Computed properties of Zr3TaSe8 (C2/m)

The starting structure is that of ZrSe2 (P-3m1), with 1/4 of the Zr replaced by Ta in one ordered arrangement.

Our DFT code relaxed the cell in r2SCAN+D3(BJ), with our DFT code's soft PAW datasets, plane waves to 500 eV, Gaussian smearing of 0.1 eV. That geometry also served for the hybrid HSE06+D3(BJ) (our DFT code). A copy was also relaxed with rVV10 (our DFT code).

Computing times, on virtual CPUs of a shared AMD EPYC server
Method | k-points | One run
r2SCAN+D3(BJ) (our DFT code) | 9×9×9 | 2.8 min on 4 CPUs
r2SCAN+D3(BJ) (GPAW) | 9×9×9 | not given
rVV10 (our DFT code) | 9×9×9 | 1.8 min on 4 CPUs
TM (VASP) | 9×9×9 | not given
r2SCAN+D3(BJ)-ATM (our DFT code) | 9×9×9 | 91 s on 6 CPUs
HSE06+D3(BJ) (our DFT code) | 9×9×9 | 2.5 min on 16 CPUs
One run is the wall time to compute the 12-atom cell from scratch, at fixed geometry with those k-points, plus any analysis of its bands, orbitals and charges, which differs between methods.

HSE06+D3(BJ) tends to make a metal's bands too wide and its moments too large, so a GGA is often nearer to measurement. The density of states is a broadened average over interpolated bands, and can be 20% or more from the value at the Fermi level itself.

The crystal is monoclinic (C2/m). Its primitive cell in fractional coordinates:
a, b, c = 3.695, 7.226, 11.593 Å; α, β, γ = 82.56°, 99.17°, 104.82°
Se 0.6291 0.2789 0.9792
Se 0.3709 0.7211 0.0208
Se 0.1295 0.0252 0.2337
Se 0.8718 0.4672 0.2764
Se 0.6265 0.7663 0.4867
Se 0.3735 0.2337 0.5133
Se 0.1282 0.5328 0.7236
Se 0.8705 0.9748 0.7663
Zr 0 0 0
Zr 0.5003 0.7482 0.2524
Zr 0.4997 0.2518 0.7476
Ta 0 0.5 0.5

Formation energy (eV/atom): r2SCAN+D3(BJ) gives −1.390, rVV10 gives −1.151
Volume per atom (Å³): r2SCAN+D3(BJ) gives 24.51, rVV10 gives 25.11
Density of states within 0.4 eV of E_F (states/eV per atom): r2SCAN+D3(BJ) gives 0.31, HSE06+D3(BJ) gives 0.25, rVV10 gives 0.34

It has no band gap in r2SCAN+D3(BJ), and the states at the Fermi level are mainly Zr d and Ta d. It has none in HSE06+D3(BJ) either.